Relaxed structures: RuO2

Biaxial strain was applied to RuO2 in the (001) plane. Positive strain is tensile. The atoms and the rest of the lattice relaxed, so that the only stress is the imposed one.

RuO2 (C2/m), -0.5% biaxial strain in the (001) plane, relaxed in r2SCAN (VASP):
{"group": "C2/m", "cell": {"a": 13.883, "b": 3.083, "c": 4.685, "beta": 94.22}, "sites": [["O", "4i", 0.0653, 0.5, 0.8293], ["O", "4i", 0.0926, 0, 0.3308], ["O", "4i", 0.2315, 0, 0.6957], ["Ru", "2a", 0, 0, 0], ["Ru", "4i", 0.1538, 0.5, 0.536]]}

RuO2 (C2/m), -0.5% biaxial strain in the (001) plane, relaxed in PBEsol (VASP):
{"group": "C2/m", "cell": {"a": 13.793, "b": 3.064, "c": 4.687, "beta": 94.53}, "sites": [["O", "4i", 0.0655, 0.5, 0.8323], ["O", "4i", 0.092, 0, 0.3335], ["O", "4i", 0.2321, 0, 0.6948], ["Ru", "2a", 0, 0, 0], ["Ru", "4i", 0.1536, 0.5, 0.5381]]}

RuO2 (C2/m), +0.5% biaxial strain in the (001) plane, relaxed in r2SCAN (VASP):
{"group": "C2/m", "cell": {"a": 14.023, "b": 3.114, "c": 4.61, "beta": 93.45}, "sites": [["O", "4i", 0.0631, 0.5, 0.8222], ["O", "4i", 0.0949, 0, 0.3238], ["O", "4i", 0.2291, 0, 0.6947], ["Ru", "2a", 0, 0, 0], ["Ru", "4i", 0.1543, 0.5, 0.5302]]}

RuO2 (C2/m), +0.5% biaxial strain in the (001) plane, relaxed in PBEsol (VASP):
{"group": "C2/m", "cell": {"a": 13.931, "b": 3.095, "c": 4.613, "beta": 93.81}, "sites": [["O", "4i", 0.0633, 0.5, 0.8257], ["O", "4i", 0.0943, 0, 0.3273], ["O", "4i", 0.2297, 0, 0.6938], ["Ru", "2a", 0, 0, 0], ["Ru", "4i", 0.1541, 0.5, 0.5329]]}

RuO2 (C2/m), +1% biaxial strain in the (001) plane, relaxed in r2SCAN (VASP):
{"group": "C2/m", "cell": {"a": 14.094, "b": 3.13, "c": 4.571, "beta": 93.05}, "sites": [["O", "4i", 0.062, 0.5, 0.8184], ["O", "4i", 0.0961, 0, 0.32], ["O", "4i", 0.2279, 0, 0.6942], ["Ru", "2a", 0, 0, 0], ["Ru", "4i", 0.1546, 0.5, 0.5271]]}

RuO2 (C2/m), +1% biaxial strain in the (001) plane, relaxed in PBEsol (VASP):
{"group": "C2/m", "cell": {"a": 14.001, "b": 3.11, "c": 4.574, "beta": 93.52}, "sites": [["O", "4i", 0.0624, 0.5, 0.8229], ["O", "4i", 0.0953, 0, 0.3246], ["O", "4i", 0.2287, 0, 0.6934], ["Ru", "2a", 0, 0, 0], ["Ru", "4i", 0.1544, 0.5, 0.5308]]}

RuO2 (C2/m), +1% biaxial strain in the (001) plane, other dimensions held, relaxed in r2SCAN (VASP):
{"group": "C2/m", "cell": {"a": 14.092, "b": 3.13, "c": 4.648, "beta": 93.86}, "sites": [["O", "4i", 0.0634, 0.5, 0.8234], ["O", "4i", 0.0943, 0, 0.3257], ["O", "4i", 0.2295, 0, 0.6911], ["Ru", "2a", 0, 0, 0], ["Ru", "4i", 0.1542, 0.5, 0.5315]]}

RuO2 (C2/m), +1% biaxial strain in the (001) plane, other dimensions held, relaxed in PBEsol (VASP):
{"group": "C2/m", "cell": {"a": 14.001, "b": 3.11, "c": 4.651, "beta": 94.24}, "sites": [["O", "4i", 0.0636, 0.5, 0.827], ["O", "4i", 0.0937, 0, 0.3293], ["O", "4i", 0.2301, 0, 0.6901], ["Ru", "2a", 0, 0, 0], ["Ru", "4i", 0.154, 0.5, 0.5342]]}
